Relaxed structures: PtNi3Ge2

In PtNi3Ge2, one Ge atom in 8 (next to 5 Ni and 4 Pt) was replaced by Ga or Pb. All runs used one cell of 24 atoms, in which the atoms and the lattice relaxed.

Ga substituting for Ge (next to 5 Ni and 4 Pt) in PtNi3Ge2 (P4mm), 1 in 8, relaxed in r2SCAN:
{"group": "I4mm", "cell": {"a": 7.12, "c": 12.218}, "sites": [["Ga", "2a", 0, 0, 0.1916], ["Ge", "2a", 0, 0, 0.6927], ["Ge", "4b", 0, 0.5, 0.1945], ["Ge", "8c", 0.2495, 0.2495, 0.9481], ["Ni", "2a", 0, 0, 0.4988], ["Ni", "2a", 0, 0, 0.9944], ["Ni", "4b", 0, 0.5, 0.0011], ["Ni", "8d", 0, 0.2495, 0.8241], ["Ni", "8d", 0, 0.2508, 0.3259], ["Pt", "8c", 0.2493, 0.2493, 0.144]]}

Ga substituting for Ge (next to 5 Ni and 4 Pt) in PtNi3Ge2 (P4mm), 1 in 8, relaxed in PBEsol:
{"group": "I4mm", "cell": {"a": 7.081, "c": 12.215}, "sites": [["Ga", "2a", 0, 0, 0.1915], ["Ge", "2a", 0, 0, 0.6925], ["Ge", "4b", 0, 0.5, 0.1942], ["Ge", "8c", 0.2495, 0.2495, 0.9485], ["Ni", "2a", 0, 0, 0.4989], ["Ni", "2a", 0, 0, 0.9946], ["Ni", "4b", 0, 0.5, 0.0009], ["Ni", "8d", 0, 0.2495, 0.824], ["Ni", "8d", 0, 0.2508, 0.3258], ["Pt", "8c", 0.2496, 0.2496, 0.144]]}

Pb substituting for Ge (next to 5 Ni and 4 Pt) in PtNi3Ge2 (P4mm), 1 in 8, relaxed in r2SCAN:
{"group": "I4mm", "cell": {"a": 7.244, "c": 12.251}, "sites": [["Ge", "2a", 0, 0, 0.7015], ["Ge", "4b", 0, 0.5, 0.1945], ["Ge", "8c", 0.2496, 0.2496, 0.9489], ["Ni", "2a", 0, 0, 0.498], ["Ni", "2a", 0, 0, 0.972], ["Ni", "4b", 0, 0.5, 0.0007], ["Ni", "8d", 0, 0.2537, 0.8262], ["Ni", "8d", 0, 0.2553, 0.33], ["Pb", "2a", 0, 0, 0.1785], ["Pt", "8c", 0.2336, 0.2336, 0.6442]]}

Pb substituting for Ge (next to 5 Ni and 4 Pt) in PtNi3Ge2 (P4mm), 1 in 8, relaxed in PBEsol:
{"group": "I4mm", "cell": {"a": 7.204, "c": 12.241}, "sites": [["Ge", "2a", 0, 0, 0.7024], ["Ge", "4b", 0, 0.5, 0.194], ["Ge", "8c", 0.2499, 0.2499, 0.9495], ["Ni", "2a", 0, 0, 0.4986], ["Ni", "2a", 0, 0, 0.9717], ["Ni", "4b", 0, 0.5, 0.0002], ["Ni", "8d", 0, 0.2543, 0.8264], ["Ni", "8d", 0, 0.2543, 0.3293], ["Pb", "2a", 0, 0, 0.1772], ["Pt", "8c", 0.2332, 0.2332, 0.6445]]}
